Computed properties of HgCd2S2Se (R3m)

This crystal was modelled from HgZn2S2Se (R3m; itself made from ZnS by substitution) by replacing Zn by Mg, then replacing Mg by Cd.

HSE06: hybrid DFT (our DFT code), gave the structure
r2SCAN: meta-GGA DFT (our DFT code), relaxed for itself
HISS+SOC: hybrid DFT (our DFT code), relaxed for itself

Computing times, on virtual CPUs of a shared AMD EPYC server
Method | k-points | One run
HSE06 (our DFT code) | 4×4×4 | 59 s on 2 CPUs
r2SCAN (our DFT code) | 7×7×7 | 78 s on 1 CPU
MVS (VASP) | 7×7×7 | not given
r2SCAN+D3(BJ)-ATM (our DFT code) | 7×7×7 | 50 s on 1 CPU
HISS+SOC (our DFT code) | 4×4×4 | 2.8 min on 8 CPUs
One run is the wall time to compute the 6-atom cell from scratch, at fixed geometry with those k-points, plus any analysis of its bands, orbitals and charges, which differs between methods. Semilocal runs correct the energies, forces and stresses of HSE06 (our DFT code) and HISS+SOC (our DFT code) for a coarse k-mesh, and a single run's time leaves them out.

The formation energy's elemental references include the S8 molecule. HISS is a doubly range-separated hybrid on PBE, with exact exchange only at middle range. The HSE06 k-mesh is coarse, which can put its gap about 0.05 eV off.

Property | Method and value
Band gap (eV) | HSE06 gives 0.93, r2SCAN gives 0.45, HISS+SOC gives 1.21
Formation energy (eV/atom) | HSE06 gives −0.614, r2SCAN gives −0.617
Volume per atom (Å³) | HSE06 gives 26.79, r2SCAN gives 26.73, HISS+SOC gives 26.19
Bulk modulus (GPa) | HISS+SOC gives 62
Harmonic-mean electron mass (m_e) | r2SCAN gives 0.069, HISS+SOC gives 0.122
Harmonic-mean hole mass (m_e) | r2SCAN gives 0.18, HISS+SOC gives 0.26

All-electron LDA in the program FLEUR disagrees on the band gap, giving 0.00 eV. Local-orbital LDA in the program CP2K disagrees on the band gap, giving 0.00 eV.

At 0 K, HSE06 finds no imaginary vibration at the zone centre.

The crystal is trigonal, R3m (No. 160, hexagonal axes), with a = 4.234 Å, c = 31.068 Å. Its sites are S 3a (0, 0, 0.0822), 3a (0, 0, 0.3080); Cd 3a (0, 0, 0.9999), 3a (0, 0, 0.4409); Se 3a (0, 0, 0.5268); Hg 3a (0, 0, 0.2255). Hg has 1 S at 2.56 and 3 Se at 2.64 Å.